Crystal record: RbKCaPbO4 (P2/m)

This crystal was modelled from K2CdPbO4 (P2/m) by replacing Cd by Ca, then replacing 50% of the K by Rb in an ordered pattern.

The geometry is from r2SCAN (our DFT code, 500 eV cutoff) under symmetry constraints. Single-point runs followed with the hybrid HSE06 (VASP). Values from PBEsol (our DFT code) follow a separate relaxation.

Computing times, on virtual CPUs of a shared AMD EPYC server
Method | k-points | One run
r2SCAN (our DFT code) | 4×7×4 | 50 s on 1 CPU
PBEsol (our DFT code) | 4×7×4 | 29 s on 1 CPU
r2SCAN+rVV10 (our DFT code) | 4×7×4 | 28 s on 1 CPU
HLE17 (VASP) | 4×7×4 | not given
HSE06 (VASP) | 2×4×2 | not given
DD-RSH-CAM+SOC (our DFT code) | 2×4×2 | 4.8 min on 1 CPU
One run is the wall time to compute the 8-atom cell from scratch, at fixed geometry with those k-points, plus any analysis of its bands, orbitals and charges, which differs between methods. One run of DD-RSH-CAM+SOC (our DFT code) leaves out the run for its permittivity.

Spin-orbit coupling is left out of the properties listed below, though the crystal holds Pb.

The crystal is monoclinic (P2/m). Its primitive cell in POSCAR format:
RbKCaPbO4
1.0
5.9393 0 -0.0677
0 3.4816 0
-2.0444 0 6.3774
O Rb K Ca Pb
4 1 1 1 1
Direct
0.2248 0 0.6929
0.7752 0 0.3071
0.2457 0.5 0.3236
0.7543 0.5 0.6764
0 0 0
0.5 0.5 0
0.5 0 0.5
0 0.5 0.5

Property | Method and value
Band gap (eV) | r2SCAN gives 1.51, HSE06 gives 2.47, PBEsol gives 1.02
Formation energy (eV/atom) | r2SCAN gives −1.819, PBEsol gives −1.699
Volume per atom (Å³) | r2SCAN gives 16.42, PBEsol gives 16.23
Mean static permittivity | r2SCAN gives 14.4
Bulk modulus (GPa) | PBEsol gives 73
Harmonic-mean electron mass (m_e) | r2SCAN gives 0.372, PBEsol gives 0.334

In r2SCAN the gap is indirect; the valence edge is mainly O p. The hybrid DD-RSH-CAM+SOC in our DFT code disagrees on the band gap, giving 3.62 eV. HLE17 in the program VASP disagrees on the harmonic-mean electron mass, giving 0.518 m_e.

At 0 K, r2SCAN finds no imaginary vibration at the zone centre. Its r2SCAN energy of mixing from K2CaPbO4 and Rb2CaPbO4 in the P2/m structure is +18 meV/atom.